Relaxed structures: Ta2O5

Biaxial strain was applied to Ta2O5 in the (010) plane. Positive strain is tensile. The atoms and the rest of the lattice relaxed, so that the only stress is the imposed one.

Ta2O5 (Pbam), relaxed in LDA (VASP):
{"group": "Pbam", "cell": {"a": 5.638, "b": 11.71, "c": 3.533}, "sites": [["O", "2b", 0, 0, 0.5], ["O", "4g", 0.2111, 0.3929, 0], ["O", "4h", 0.0686, 0.2392, 0.5], ["Ta", "4h", 0.1773, 0.861, 0.5]]}

Ta2O5 (Pbam), -1.2% biaxial strain in the (010) plane, relaxed in LDA (VASP):
{"group": "Pbam", "cell": {"a": 5.571, "b": 11.786, "c": 3.491}, "sites": [["O", "2b", 0, 0, 0.5], ["O", "4g", 0.2012, 0.3944, 0], ["O", "4h", 0.0725, 0.2365, 0.5], ["Ta", "4h", 0.1791, 0.8617, 0.5]]}

Ta2O5 (Pbam), +1.2% biaxial strain in the (010) plane, relaxed in LDA (VASP):
{"group": "Pbam", "cell": {"a": 5.706, "b": 11.617, "c": 3.576}, "sites": [["O", "2b", 0, 0, 0.5], ["O", "4g", 0.2206, 0.3915, 0], ["O", "4h", 0.0634, 0.2425, 0.5], ["Ta", "4h", 0.1761, 0.8603, 0.5]]}

Ta2O5 (Pbam), +2.4% biaxial strain in the (010) plane, relaxed in LDA (VASP):
{"group": "Pbam", "cell": {"a": 5.774, "b": 11.724, "c": 3.618}, "sites": [["O", "2b", 0, 0, 0.5], ["O", "4g", 0.2435, 0.3846, 0], ["O", "4h", 0.0841, 0.2406, 0.5], ["Ta", "4h", 0.159, 0.8574, 0.5]]}

Ta2O5 (Pbam), +2.4% biaxial strain in the (010) plane, other dimensions held, relaxed in LDA (VASP):
{"group": "Pbam", "cell": {"a": 5.774, "b": 11.71, "c": 3.618}, "sites": [["O", "2b", 0, 0, 0.5], ["O", "4g", 0.2423, 0.385, 0], ["O", "4h", 0.0818, 0.2412, 0.5], ["Ta", "4h", 0.1603, 0.8575, 0.5]]}
